Relaxed structures: Nb2GeS

Films of Nb2GeS with (010) faces were cut to different thicknesses. Each has the bulk's composition, and bare surfaces. Indices refer to the conventional cell of the ordered crystal (Imm2). On the tetragonal axes of the simpler crystal in which S and Ge aren't told apart, (010) is of the type {100}. The in-plane lattice was held at the bulk's, and all atoms relaxed.

The (010) surface of Nb2GeS (Imm2), 3.5 Å film, relaxed in PBEsol (GPAW):
8
Lattice="3.2821 0 0 0 11.3455 0 0 0 14.7339" pbc="T T F"
Ge 0 7.19 4.883
Nb 1.641 8.542 6.537
S 0 10.219 7.099
Nb 0 6.211 7.184
Nb 1.641 0.538 7.55
S 1.641 4.546 7.635
Nb 0 2.869 8.197
Ge 1.641 1.517 9.851

The (010) surface of Nb2GeS (Imm2), 5.2 Å film, relaxed in PBEsol (GPAW):
12
Lattice="3.2821 0 0 0 11.3455 0 0 0 16.4678" pbc="T T F"
Ge 0 8.585 6.051
S 1.641 4.809 6.567
Nb 1.641 10.695 6.606
Nb 0 2.948 6.979
Ge 1.641 1.354 8.234
Nb 0 5.682 8.234
Nb 1.641 8.265 8.234
S 0 10.09 8.234
Nb 0 2.948 9.489
S 1.641 4.809 9.901
Nb 1.641 10.695 9.862
Ge 0 8.585 10.417

The (010) surface of Nb2GeS (Imm2), 6.9 Å film, relaxed in PBEsol (GPAW):
16
Lattice="3.2821 0 0 0 11.3455 0 0 0 18.2017" pbc="T T F"
Ge 0 7.408 6.25
S 1.641 4.567 6.462
Nb 1.641 0.264 6.762
Nb 0 2.719 6.768
Nb 1.641 8.668 7.987
Nb 0 5.52 8.131
S 0 10.526 8.239
Ge 1.641 1.959 8.576
Ge 0 7.632 9.625
S 1.641 4.853 9.962
Nb 1.641 11.193 10.071
Nb 0 2.996 10.215
Nb 0 5.937 11.44
Nb 1.641 8.392 11.434
S 0 10.24 11.739
Ge 1.641 1.735 11.952
